Crystal record: RuCu2Al6 (P-3m1)

The starting structure is that of Al2Cu (I4/mmm), with 1/3 of the Cu replaced by Ru in one ordered arrangement.

PBEsol: plane-wave DFT (GPAW), gave the structure
PET-OMat-S: machine-learned potential, relaxed for itself

Computing times, on virtual CPUs of a shared server
Method | k-points | One run
PBEsol (GPAW) | 9×9×3 | 2.3 min on 2 CPUs
r2SCAN (VASP) | 9×9×3 | not given
PET-OMat-S | n/a | under 1 s on 1 CPU
One run is the wall time to compute the 9-atom cell from scratch, at fixed geometry with those k-points, plus any analysis of its bands, orbitals and charges, which differs between methods.

The density of states is a broadened average over interpolated bands, and can be 20% or more from the value at the Fermi level itself.

Property | PBEsol | PET-OMat-S
Formation energy (eV/atom) | −0.212 | −0.232
Volume per atom (Å³) | 16.09 | 16.41
Bulk modulus (GPa) | n/a | 100
Density of states at E_F (states/eV per atom) | 0.38 | n/a

It has no band gap in PBEsol.

At 0 K, PET-OMat-S finds no imaginary vibration in a supercell of 36 atoms.

The crystal is trigonal (P-3m1). Its primitive cell in JSON:
{"lattice_angstrom": [[3.4977, 2.0194, 0.0116], [-3.4977, 2.0194, -0.0116], [-0.0339, 0.0, 10.2524]], "species": ["Al", "Al", "Al", "Al", "Al", "Al", "Cu", "Cu", "Ru"], "fractional": [[0.6667, 0.3333, 0.0838], [0.0, 0.0, 0.2523], [0.3333, 0.6667, 0.4121], [0.6667, 0.3333, 0.5879], [0.0, 0.0, 0.7477], [0.3333, 0.6667, 0.9162], [0.3333, 0.6667, 0.1601], [0.6667, 0.3333, 0.8399], [0.0, 0.0, 0.5]]}